Relaxed structures: Ti4S2Se3Te3

In Ti4S2Se3Te3, every Ti atom was replaced by Zr, Hf or Re. Each began in the structure of Ti4S2Se3Te3, and the atoms and the lattice relaxed within its symmetry.

Ti4S2Se3Te3 (P3m1), relaxed in r2SCAN+rVV10:
{"group": "P3m1", "cell": {"a": 3.542, "c": 26.298}, "sites": [["S", "1a", 0, 0, 0.1854], ["S", "1a", 0, 0, 0.5601], ["Se", "1a", 0, 0, 0.0703], ["Se", "1c", "2/3", "1/3", 0.3044], ["Se", "1c", "2/3", "1/3", 0.9487], ["Te", "1a", 0, 0, 0.6826], ["Te", "1c", "2/3", "1/3", 0.4333], ["Te", "1c", "2/3", "1/3", 0.8198], ["Ti", "1a", 0, 0, 0.3609], ["Ti", "1a", 0, 0, 0.8922], ["Ti", "1c", "2/3", "1/3", 0.1331], ["Ti", "1c", "2/3", "1/3", 0.6091]]}

Ti4S2Se3Te3 (P3m1), relaxed in rVV10:
{"group": "P3m1", "cell": {"a": 3.581, "c": 26.228}, "sites": [["S", "1a", 0, 0, 0.1864], ["S", "1a", 0, 0, 0.5589], ["Se", "1a", 0, 0, 0.0697], ["Se", "1c", "2/3", "1/3", 0.3027], ["Se", "1c", "2/3", "1/3", 0.9506], ["Te", "1a", 0, 0, 0.6832], ["Te", "1c", "2/3", "1/3", 0.4342], ["Te", "1c", "2/3", "1/3", 0.8191], ["Ti", "1a", 0, 0, 0.3599], ["Ti", "1a", 0, 0, 0.8934], ["Ti", "1c", "2/3", "1/3", 0.1341], ["Ti", "1c", "2/3", "1/3", 0.6079]]}

Zr4S2Se3Te3 (P3m1), relaxed in r2SCAN+rVV10:
{"group": "P3m1", "cell": {"a": 3.746, "c": 26.672}, "sites": [["S", "1a", 0, 0, 0.1873], ["S", "1a", 0, 0, 0.5586], ["Se", "1a", 0, 0, 0.0683], ["Se", "1c", "2/3", "1/3", 0.3033], ["Se", "1c", "2/3", "1/3", 0.9494], ["Te", "1a", 0, 0, 0.6851], ["Te", "1c", "2/3", "1/3", 0.4361], ["Te", "1c", "2/3", "1/3", 0.8165], ["Zr", "1a", 0, 0, 0.3625], ["Zr", "1a", 0, 0, 0.8902], ["Zr", "1c", "2/3", "1/3", 0.1324], ["Zr", "1c", "2/3", "1/3", 0.6103]]}

Hf4S2Se3Te3 (P3m1), relaxed in rVV10:
{"group": "P3m1", "cell": {"a": 3.747, "c": 26.663}, "sites": [["Hf", "1a", 0, 0, 0.362], ["Hf", "1a", 0, 0, 0.8912], ["Hf", "1c", "2/3", "1/3", 0.1328], ["Hf", "1c", "2/3", "1/3", 0.6094], ["S", "1a", 0, 0, 0.1882], ["S", "1a", 0, 0, 0.5572], ["Se", "1a", 0, 0, 0.068], ["Se", "1c", "2/3", "1/3", 0.302], ["Se", "1c", "2/3", "1/3", 0.9511], ["Te", "1a", 0, 0, 0.685], ["Te", "1c", "2/3", "1/3", 0.4365], ["Te", "1c", "2/3", "1/3", 0.8165]]}

Re4S2Se3Te3 (P3m1), unstable to distortion according to a learned potential, relaxed in rVV10:
{"group": "P3m1", "cell": {"a": 3.396, "c": 26.566}, "sites": [["Re", "1a", 0, 0, 0.3618], ["Re", "1a", 0, 0, 0.8923], ["Re", "1c", "2/3", "1/3", 0.1323], ["Re", "1c", "2/3", "1/3", 0.6087], ["S", "1a", 0, 0, 0.1856], ["S", "1a", 0, 0, 0.5563], ["Se", "1a", 0, 0, 0.07], ["Se", "1c", "2/3", "1/3", 0.3014], ["Se", "1c", "2/3", "1/3", 0.9527], ["Te", "1a", 0, 0, 0.6847], ["Te", "1c", "2/3", "1/3", 0.4364], ["Te", "1c", "2/3", "1/3", 0.8177]]}

Hf4S2Se3Te3 (P3m1), held on the lattice of Ti4S2Se3Te3, relaxed in r2SCAN+rVV10:
{"group": "P3m1", "cell": {"a": 3.542, "c": 26.315}, "sites": [["Hf", "1a", 0, 0, 0.3615], ["Hf", "1a", 0, 0, 0.8915], ["Hf", "1c", "2/3", "1/3", 0.1322], ["Hf", "1c", "2/3", "1/3", 0.6103], ["S", "1a", 0, 0, 0.1894], ["S", "1a", 0, 0, 0.5555], ["Se", "1a", 0, 0, 0.0669], ["Se", "1c", "2/3", "1/3", 0.3], ["Se", "1c", "2/3", "1/3", 0.9529], ["Te", "1a", 0, 0, 0.687], ["Te", "1c", "2/3", "1/3", 0.4381], ["Te", "1c", "2/3", "1/3", 0.8148]]}

Hf4S2Se3Te3 (P3m1), held on the lattice of Ti4S2Se3Te3, relaxed in rVV10:
{"group": "P3m1", "cell": {"a": 3.581, "c": 26.247}, "sites": [["Hf", "1a", 0, 0, 0.3604], ["Hf", "1a", 0, 0, 0.8926], ["Hf", "1c", "2/3", "1/3", 0.1327], ["Hf", "1c", "2/3", "1/3", 0.6095], ["S", "1a", 0, 0, 0.1904], ["S", "1a", 0, 0, 0.5541], ["Se", "1a", 0, 0, 0.066], ["Se", "1c", "2/3", "1/3", 0.2979], ["Se", "1c", "2/3", "1/3", 0.9552], ["Te", "1a", 0, 0, 0.6882], ["Te", "1c", "2/3", "1/3", 0.4391], ["Te", "1c", "2/3", "1/3", 0.8139]]}
